Ag2PbSTe2 (Cmc21)

This crystal was built from Ag2GeSTe2 (Cmc21) by replacing Ge by Pb.

r2SCAN: meta-GGA DFT (our DFT code), gave the structure
PBEsol: plane-wave DFT (our DFT code), relaxed for itself
PET-OMat-S: machine-learned potential, relaxed for itself
optB86b-vdW: plane-wave DFT (VASP), at the r2SCAN geometry

Computing times, on virtual CPUs of a shared AMD EPYC server
Method | k-points | One run
r2SCAN (our DFT code) | 5×5×5 | 3.8 min on 1 CPU
PBEsol (our DFT code) | 5×5×5 | 1.9 min on 1 CPU
optB86b-vdW (VASP) | 5×5×5 | not given
SCAN+rVV10 (VASP) | 5×5×5 | not given
MS2 (VASP) | 5×5×5 | not given
PET-OMat-S | n/a | under 1 s on 1 CPU
One run is the wall time to compute the 12-atom cell from scratch, at fixed geometry with those k-points, plus any analysis of its bands, orbitals and charges, which differs between methods.

The formation energy's elemental references include the S8 molecule. The density of states is a broadened average over interpolated bands, and can be 20% or more from the value at the Fermi level itself.

The crystal is orthorhombic (Cmc21). Its primitive cell in extended XYZ format, in Å:
12
Lattice="6.7795 -3.7969 0 6.7795 3.7969 0 0 0 7.3108" pbc="T T T"
S 6.779 1.216 0.856
S 6.779 -1.216 4.511
Pb 6.779 1.258 3.554
Pb 6.779 -1.258 7.21
Ag 8.836 2.405 7.309
Ag 4.723 -2.405 3.654
Ag 4.723 2.405 7.309
Ag 8.836 -2.405 3.654
Te 2.346 -1.227 4.558
Te 11.213 1.227 0.903
Te 11.213 -1.227 4.558
Te 2.346 1.227 0.903

At 0 K, r2SCAN finds no imaginary vibration at the zone centre, though PBEsol finds almost no stiffness against one strain.

Property | Method and value
Formation energy (eV/atom) | r2SCAN gives −0.118, PBEsol gives −0.021, PET-OMat-S gives −0.095
Volume per atom (Å³) | r2SCAN gives 31.36, PBEsol gives 30.22, PET-OMat-S gives 32.16
Bulk modulus (GPa) | PET-OMat-S gives 37
Density of states within 0.4 eV of E_F (states/eV per atom) | r2SCAN gives 0.50, PBEsol gives 0.61, optB86b-vdW gives 0.57
Highest phonon at Γ (cm⁻¹) | r2SCAN gives 230, PBEsol gives 243, PET-OMat-S gives 214

It has no band gap in r2SCAN.